Relaxed structures: HfTi2Cr2N5

Biaxial strain was applied to HfTi2Cr2N5 in the (0001) plane. Positive strain is tensile. The atoms and the rest of the lattice relaxed, so that the only stress is the imposed one.

HfTi2Cr2N5 (R3m), spin-polarized, relaxed in r2SCAN:
{"group": "R3m", "cell": {"a": 3.043, "c": 36.479}, "sites": [["Cr", "3a", 0, 0, 0.0986], ["Cr", "3a", 0, 0, 0.4974], ["Hf", "3a", 0, 0, 0.8991], ["N", "3a", 0, 0, 0.0023], ["N", "3a", 0, 0, 0.1961], ["N", "3a", 0, 0, 0.4017], ["N", "3a", 0, 0, 0.6019], ["N", "3a", 0, 0, 0.799], ["Ti", "3a", 0, 0, 0.3026], ["Ti", "3a", 0, 0, 0.7014]]}

HfTi2Cr2N5 (R3m), spin-polarized, relaxed in HSE06:
{"group": "R3m", "cell": {"a": 3.029, "c": 36.469}, "sites": [["Cr", "3a", 0, 0, 0.5027], ["Cr", "3a", 0, 0, 0.9013], ["Hf", "3a", 0, 0, 0.1003], ["N", "3a", 0, 0, 0.2012], ["N", "3a", 0, 0, 0.3976], ["N", "3a", 0, 0, 0.5986], ["N", "3a", 0, 0, 0.804], ["N", "3a", 0, 0, 0.9977], ["Ti", "3a", 0, 0, 0.2992], ["Ti", "3a", 0, 0, 0.6975]]}

HfTi2Cr2N5 (R3m), spin-polarized, relaxed in HSE12:
{"group": "R3m", "cell": {"a": 3.025, "c": 36.47}, "sites": [["Cr", "3a", 0, 0, 0.5026], ["Cr", "3a", 0, 0, 0.9013], ["Hf", "3a", 0, 0, 0.1001], ["N", "3a", 0, 0, 0.2012], ["N", "3a", 0, 0, 0.3976], ["N", "3a", 0, 0, 0.5987], ["N", "3a", 0, 0, 0.804], ["N", "3a", 0, 0, 0.9978], ["Ti", "3a", 0, 0, 0.2993], ["Ti", "3a", 0, 0, 0.6975]]}

HfTi2Cr2N5 (R3m), +0.8% biaxial strain in the (0001) plane, spin-polarized, relaxed in r2SCAN:
{"group": "R3m", "cell": {"a": 3.067, "c": 36.29}, "sites": [["Cr", "3a", 0, 0, 0.0986], ["Cr", "3a", 0, 0, 0.4973], ["Hf", "3a", 0, 0, 0.8991], ["N", "3a", 0, 0, 0.0023], ["N", "3a", 0, 0, 0.1962], ["N", "3a", 0, 0, 0.4017], ["N", "3a", 0, 0, 0.6017], ["N", "3a", 0, 0, 0.799], ["Ti", "3a", 0, 0, 0.3027], ["Ti", "3a", 0, 0, 0.7013]]}

HfTi2Cr2N5 (R3m), +0.8% biaxial strain in the (0001) plane, spin-polarized, relaxed in PBEsol:
{"group": "R3m", "cell": {"a": 3.044, "c": 35.569}, "sites": [["Cr", "3a", 0, 0, 0.5027], ["Cr", "3a", 0, 0, 0.9016], ["Hf", "3a", 0, 0, 0.1022], ["N", "3a", 0, 0, 0.2014], ["N", "3a", 0, 0, 0.3981], ["N", "3a", 0, 0, 0.597], ["N", "3a", 0, 0, 0.8057], ["N", "3a", 0, 0, 0.9971], ["Ti", "3a", 0, 0, 0.2968], ["Ti", "3a", 0, 0, 0.6974]]}

HfTi2Cr2N5 (R3m), +0.8% biaxial strain in the (0001) plane, spin-polarized, relaxed in HSE06:
{"group": "R3m", "cell": {"a": 3.053, "c": 36.29}, "sites": [["Cr", "3a", 0, 0, 0.5026], ["Cr", "3a", 0, 0, 0.9014], ["Hf", "3a", 0, 0, 0.1003], ["N", "3a", 0, 0, 0.2011], ["N", "3a", 0, 0, 0.3978], ["N", "3a", 0, 0, 0.5986], ["N", "3a", 0, 0, 0.8039], ["N", "3a", 0, 0, 0.9977], ["Ti", "3a", 0, 0, 0.2993], ["Ti", "3a", 0, 0, 0.6974]]}

HfTi2Cr2N5 (R3m), +0.8% biaxial strain in the (0001) plane, spin-polarized, relaxed in HSE12:
{"group": "R3m", "cell": {"a": 3.049, "c": 36.297}, "sites": [["Cr", "3a", 0, 0, 0.0987], ["Cr", "3a", 0, 0, 0.4973], ["Hf", "3a", 0, 0, 0.8999], ["N", "3a", 0, 0, 0.0022], ["N", "3a", 0, 0, 0.1961], ["N", "3a", 0, 0, 0.4013], ["N", "3a", 0, 0, 0.6023], ["N", "3a", 0, 0, 0.7988], ["Ti", "3a", 0, 0, 0.3026], ["Ti", "3a", 0, 0, 0.7006]]}

HfTi2Cr2N5 (R3m), +1.6% biaxial strain in the (0001) plane, spin-polarized, relaxed in r2SCAN:
{"group": "R3m", "cell": {"a": 3.091, "c": 36.11}, "sites": [["Cr", "3a", 0, 0, 0.0986], ["Cr", "3a", 0, 0, 0.4973], ["Hf", "3a", 0, 0, 0.8991], ["N", "3a", 0, 0, 0.0023], ["N", "3a", 0, 0, 0.1964], ["N", "3a", 0, 0, 0.4017], ["N", "3a", 0, 0, 0.6016], ["N", "3a", 0, 0, 0.7991], ["Ti", "3a", 0, 0, 0.3028], ["Ti", "3a", 0, 0, 0.7012]]}

HfTi2Cr2N5 (R3m), +1.6% biaxial strain in the (0001) plane, spin-polarized, relaxed in PBEsol:
{"group": "R3m", "cell": {"a": 3.069, "c": 35.367}, "sites": [["Cr", "3a", 0, 0, 0.5028], ["Cr", "3a", 0, 0, 0.9017], ["Hf", "3a", 0, 0, 0.1023], ["N", "3a", 0, 0, 0.2013], ["N", "3a", 0, 0, 0.3982], ["N", "3a", 0, 0, 0.597], ["N", "3a", 0, 0, 0.8055], ["N", "3a", 0, 0, 0.9972], ["Ti", "3a", 0, 0, 0.2967], ["Ti", "3a", 0, 0, 0.6973]]}

HfTi2Cr2N5 (R3m), +1.6% biaxial strain in the (0001) plane, spin-polarized, relaxed in HSE06:
{"group": "R3m", "cell": {"a": 3.078, "c": 36.116}, "sites": [["Cr", "3a", 0, 0, 0.0986], ["Cr", "3a", 0, 0, 0.4973], ["Hf", "3a", 0, 0, 0.8997], ["N", "3a", 0, 0, 0.0023], ["N", "3a", 0, 0, 0.1963], ["N", "3a", 0, 0, 0.4014], ["N", "3a", 0, 0, 0.602], ["N", "3a", 0, 0, 0.7989], ["Ti", "3a", 0, 0, 0.3027], ["Ti", "3a", 0, 0, 0.7006]]}

HfTi2Cr2N5 (R3m), +1.6% biaxial strain in the (0001) plane, spin-polarized, relaxed in HSE12:
{"group": "R3m", "cell": {"a": 3.073, "c": 36.129}, "sites": [["Cr", "3a", 0, 0, 0.0986], ["Cr", "3a", 0, 0, 0.4973], ["Hf", "3a", 0, 0, 0.8999], ["N", "3a", 0, 0, 0.0022], ["N", "3a", 0, 0, 0.1963], ["N", "3a", 0, 0, 0.4014], ["N", "3a", 0, 0, 0.6021], ["N", "3a", 0, 0, 0.799], ["Ti", "3a", 0, 0, 0.3027], ["Ti", "3a", 0, 0, 0.7005]]}

HfTi2Cr2N5 (R3m), +2.4% biaxial strain in the (0001) plane, spin-polarized, relaxed in r2SCAN:
{"group": "R3m", "cell": {"a": 3.116, "c": 35.937}, "sites": [["Cr", "3a", 0, 0, 0.5027], ["Cr", "3a", 0, 0, 0.9014], ["Hf", "3a", 0, 0, 0.1009], ["N", "3a", 0, 0, 0.2009], ["N", "3a", 0, 0, 0.3985], ["N", "3a", 0, 0, 0.5983], ["N", "3a", 0, 0, 0.8035], ["N", "3a", 0, 0, 0.9978], ["Ti", "3a", 0, 0, 0.2989], ["Ti", "3a", 0, 0, 0.6971]]}

HfTi2Cr2N5 (R3m), +2.4% biaxial strain in the (0001) plane, spin-polarized, relaxed in PBEsol:
{"group": "R3m", "cell": {"a": 3.093, "c": 35.188}, "sites": [["Cr", "3a", 0, 0, 0.5029], ["Cr", "3a", 0, 0, 0.9018], ["Hf", "3a", 0, 0, 0.1023], ["N", "3a", 0, 0, 0.2012], ["N", "3a", 0, 0, 0.3983], ["N", "3a", 0, 0, 0.597], ["N", "3a", 0, 0, 0.8053], ["N", "3a", 0, 0, 0.9972], ["Ti", "3a", 0, 0, 0.2968], ["Ti", "3a", 0, 0, 0.6972]]}

HfTi2Cr2N5 (R3m), +2.4% biaxial strain in the (0001) plane, spin-polarized, relaxed in HSE06:
{"group": "R3m", "cell": {"a": 3.102, "c": 35.947}, "sites": [["Cr", "3a", 0, 0, 0.5027], ["Cr", "3a", 0, 0, 0.9014], ["Hf", "3a", 0, 0, 0.1003], ["N", "3a", 0, 0, 0.201], ["N", "3a", 0, 0, 0.3981], ["N", "3a", 0, 0, 0.5985], ["N", "3a", 0, 0, 0.8036], ["N", "3a", 0, 0, 0.9977], ["Ti", "3a", 0, 0, 0.2995], ["Ti", "3a", 0, 0, 0.6971]]}

HfTi2Cr2N5 (R3m), +2.4% biaxial strain in the (0001) plane, spin-polarized, relaxed in HSE12:
{"group": "R3m", "cell": {"a": 3.097, "c": 35.968}, "sites": [["Cr", "3a", 0, 0, 0.5027], ["Cr", "3a", 0, 0, 0.9014], ["Hf", "3a", 0, 0, 0.1], ["N", "3a", 0, 0, 0.201], ["N", "3a", 0, 0, 0.3981], ["N", "3a", 0, 0, 0.5986], ["N", "3a", 0, 0, 0.8036], ["N", "3a", 0, 0, 0.9978], ["Ti", "3a", 0, 0, 0.2997], ["Ti", "3a", 0, 0, 0.6972]]}

HfTi2Cr2N5 (R3m), +2.4% biaxial strain in the (0001) plane, other dimensions held, spin-polarized, relaxed in r2SCAN:
{"group": "R3m", "cell": {"a": 3.116, "c": 36.48}, "sites": [["Cr", "3a", 0, 0, 0.5028], ["Cr", "3a", 0, 0, 0.9015], ["Hf", "3a", 0, 0, 0.1008], ["N", "3a", 0, 0, 0.2007], ["N", "3a", 0, 0, 0.3986], ["N", "3a", 0, 0, 0.5984], ["N", "3a", 0, 0, 0.8031], ["N", "3a", 0, 0, 0.9978], ["Ti", "3a", 0, 0, 0.299], ["Ti", "3a", 0, 0, 0.6972]]}

HfTi2Cr2N5 (R3m), +2.4% biaxial strain in the (0001) plane, other dimensions held, spin-polarized, relaxed in PBEsol:
{"group": "R3m", "cell": {"a": 3.093, "c": 35.782}, "sites": [["Cr", "3a", 0, 0, 0.5029], ["Cr", "3a", 0, 0, 0.902], ["Hf", "3a", 0, 0, 0.102], ["N", "3a", 0, 0, 0.201], ["N", "3a", 0, 0, 0.3983], ["N", "3a", 0, 0, 0.5971], ["N", "3a", 0, 0, 0.8048], ["N", "3a", 0, 0, 0.9973], ["Ti", "3a", 0, 0, 0.2971], ["Ti", "3a", 0, 0, 0.6973]]}

HfTi2Cr2N5 (R3m), +2.4% biaxial strain in the (0001) plane, other dimensions held, spin-polarized, relaxed in HSE06:
{"group": "R3m", "cell": {"a": 3.102, "c": 36.487}, "sites": [["Cr", "3a", 0, 0, 0.5027], ["Cr", "3a", 0, 0, 0.9015], ["Hf", "3a", 0, 0, 0.1002], ["N", "3a", 0, 0, 0.2009], ["N", "3a", 0, 0, 0.3982], ["N", "3a", 0, 0, 0.5986], ["N", "3a", 0, 0, 0.8034], ["N", "3a", 0, 0, 0.9978], ["Ti", "3a", 0, 0, 0.2996], ["Ti", "3a", 0, 0, 0.6972]]}

HfTi2Cr2N5 (R3m), +2.4% biaxial strain in the (0001) plane, other dimensions held, spin-polarized, relaxed in HSE12:
{"group": "R3m", "cell": {"a": 3.097, "c": 36.479}, "sites": [["Cr", "3a", 0, 0, 0.5027], ["Cr", "3a", 0, 0, 0.9015], ["Hf", "3a", 0, 0, 0.0999], ["N", "3a", 0, 0, 0.2009], ["N", "3a", 0, 0, 0.3981], ["N", "3a", 0, 0, 0.5986], ["N", "3a", 0, 0, 0.8034], ["N", "3a", 0, 0, 0.9978], ["Ti", "3a", 0, 0, 0.2998], ["Ti", "3a", 0, 0, 0.6973]]}
